Relaxed structures: Cd2Zn2S3Se

In Cd2Zn2S3Se, every Zn atom was replaced by Be or Mg. Each began in the structure of Cd2Zn2S3Se, and the atoms and the lattice relaxed within its symmetry.

Cd2Zn2S3Se (R3m), relaxed in LDA (VASP):
{"group": "R3m", "cell": {"a": 3.956, "c": 39.121}, "sites": [["Cd", "3a", 0, 0, 0.0031], ["Cd", "3a", 0, 0, 0.2485], ["S", "3a", 0, 0, 0.0669], ["S", "3a", 0, 0, 0.312], ["S", "3a", 0, 0, 0.5577], ["Se", "3a", 0, 0, 0.8121], ["Zn", "3a", 0, 0, 0.4993], ["Zn", "3a", 0, 0, 0.7503]]}

Cd2Zn2S3Se (R3m), relaxed in SCAN+rVV10 (VASP):
{"group": "R3m", "cell": {"a": 3.996, "c": 39.616}, "sites": [["Cd", "3a", 0, 0, 0.0032], ["Cd", "3a", 0, 0, 0.2484], ["S", "3a", 0, 0, 0.067], ["S", "3a", 0, 0, 0.3118], ["S", "3a", 0, 0, 0.5574], ["Se", "3a", 0, 0, 0.8122], ["Zn", "3a", 0, 0, 0.4993], ["Zn", "3a", 0, 0, 0.7508]]}

Cd2Be2S3Se (R3m), relaxed in PBEsol (our DFT code):
{"group": "R3m", "cell": {"a": 3.789, "c": 38.359}, "sites": [["Be", "3a", 0, 0, 0.4968], ["Be", "3a", 0, 0, 0.7543], ["Cd", "3a", 0, 0, 0.0073], ["Cd", "3a", 0, 0, 0.2465], ["S", "3a", 0, 0, 0.0722], ["S", "3a", 0, 0, 0.3107], ["S", "3a", 0, 0, 0.5504], ["Se", "3a", 0, 0, 0.8118]]}

Cd2Mg2S3Se (R3m), relaxed in r2SCAN (our DFT code):
{"group": "R3m", "cell": {"a": 4.13, "c": 40.463}, "sites": [["Cd", "3a", 0, 0, 0.7503], ["Cd", "3a", 0, 0, 0.9991], ["Mg", "3a", 0, 0, 0.2516], ["Mg", "3a", 0, 0, 0.499], ["S", "3a", 0, 0, 0.4385], ["S", "3a", 0, 0, 0.6874], ["S", "3a", 0, 0, 0.9361], ["Se", "3a", 0, 0, 0.1879]]}

Cd2Mg2S3Se (R3m), relaxed in PBEsol (our DFT code):
{"group": "R3m", "cell": {"a": 4.109, "c": 40.209}, "sites": [["Cd", "3a", 0, 0, 0.75], ["Cd", "3a", 0, 0, 0.9994], ["Mg", "3a", 0, 0, 0.252], ["Mg", "3a", 0, 0, 0.4986], ["S", "3a", 0, 0, 0.4379], ["S", "3a", 0, 0, 0.6874], ["S", "3a", 0, 0, 0.9366], ["Se", "3a", 0, 0, 0.1881]]}

Cd2Mg2S3Se (R3m), relaxed in LDA (VASP):
{"group": "R3m", "cell": {"a": 4.073, "c": 39.839}, "sites": [["Cd", "3a", 0, 0, 0.0007], ["Cd", "3a", 0, 0, 0.2499], ["Mg", "3a", 0, 0, 0.5013], ["Mg", "3a", 0, 0, 0.748], ["S", "3a", 0, 0, 0.0635], ["S", "3a", 0, 0, 0.3126], ["S", "3a", 0, 0, 0.562], ["Se", "3a", 0, 0, 0.8119]]}

Cd2Mg2S3Se (R3m), relaxed in SCAN+rVV10 (VASP):
{"group": "R3m", "cell": {"a": 4.107, "c": 40.28}, "sites": [["Cd", "3a", 0, 0, 0.001], ["Cd", "3a", 0, 0, 0.2497], ["Mg", "3a", 0, 0, 0.501], ["Mg", "3a", 0, 0, 0.7484], ["S", "3a", 0, 0, 0.064], ["S", "3a", 0, 0, 0.3125], ["S", "3a", 0, 0, 0.5614], ["Se", "3a", 0, 0, 0.812]]}

Cd2Mg2S3Se (R3m), relaxed in r2SCAN+D4 (our DFT code):
{"group": "R3m", "cell": {"a": 4.115, "c": 40.323}, "sites": [["Cd", "3a", 0, 0, 0.7502], ["Cd", "3a", 0, 0, 0.9991], ["Mg", "3a", 0, 0, 0.2516], ["Mg", "3a", 0, 0, 0.499], ["S", "3a", 0, 0, 0.4386], ["S", "3a", 0, 0, 0.6874], ["S", "3a", 0, 0, 0.9361], ["Se", "3a", 0, 0, 0.188]]}
